Crystal record: Ta2Nb (P4/nmm)

Ta2Nb was modelled from Ta2Mo (P4/nmm) by replacing Mo by Nb.

r2SCAN: meta-GGA DFT (our DFT code), gave the structure
HSE06: hybrid DFT (our DFT code), relaxed for itself
PBEsol: plane-wave DFT (our DFT code), relaxed for itself
PET-OMat-S: machine-learned potential, relaxed for itself

Computing times, on virtual CPUs of a shared AMD EPYC server
Method | k-points | One run
r2SCAN (our DFT code) | 11×11×4 | 39 s on 1 CPU
r2SCAN (VASP) | 11×11×4 | not given
PBEsol (our DFT code) | 11×11×4 | 27 s on 1 CPU
r2SCAN (our DFT code, second run) | 11×11×4 | 25 s on 1 CPU
HSE06 (our DFT code) | 9×9×3 | 46 s on 4 CPUs
PET-OMat-S | n/a | under 1 s on 1 CPU
PBEsol+DMFT (w2dynamics) | 12×12×4 | not given
One run is the wall time to compute the 6-atom cell from scratch, at fixed geometry with those k-points, plus any analysis of its bands, orbitals and charges, which differs between methods. DMFT's k-points and times are for primitive cells, which can have fewer atoms, and one run covers its bands and all the iterations of its loop.

HSE06 tends to make a metal's bands too wide and its moments too large, so a GGA is often nearer to measurement. The density of states is a broadened average over interpolated bands, and can be 20% or more from the value at the Fermi level itself.

The crystal is tetragonal (P4/nmm). Its primitive cell in POSCAR format:
Ta2Nb
1.0
3.3028 0 0
0 3.3028 0
0 0 9.926
Nb Ta
2 4
Direct
0.5 0 0.4176
0 0.5 0.5824
0.5 0 0.0832
0 0.5 0.9168
0.5 0 0.7493
0 0.5 0.2507

Formation energy (eV/atom): r2SCAN gives −0.001, HSE06 gives 0.000, PBEsol gives −0.002, PET-OMat-S gives 0.000
Volume per atom (Å³): r2SCAN gives 18.05, HSE06 gives 17.94, PBEsol gives 17.62, PET-OMat-S gives 18.27
Bulk modulus (GPa): HSE06 gives 198, PBEsol gives 199, PET-OMat-S gives 181
Density of states at E_F (states/eV per atom): r2SCAN gives 1.35, HSE06 gives 1.17, PBEsol gives 1.39
Shear modulus (GPa): PET-OMat-S gives 16
Debye temperature from elasticity (K): PET-OMat-S gives 139
Highest phonon at Γ (cm⁻¹): r2SCAN gives 201, HSE06 gives 202, PBEsol gives 205, PET-OMat-S gives 188

It has no band gap in r2SCAN, and the states at the Fermi level are mainly Ta d and Nb d. It has none in HSE06 either. GAM in the program VASP disagrees on the Debye temperature from elasticity, giving 295 K. Dynamical mean-field theory (PBEsol+DMFT in w2dynamics; U = 3 eV and J = 0.48 eV on Nb d) describes the paramagnet at 600 K. Such results depend on U and J. The paramagnet is a Fermi liquid. It has a mass enhancement of 1.0 and no large unscreened d moment.

At 0 K, r2SCAN finds no imaginary vibration at the zone centre.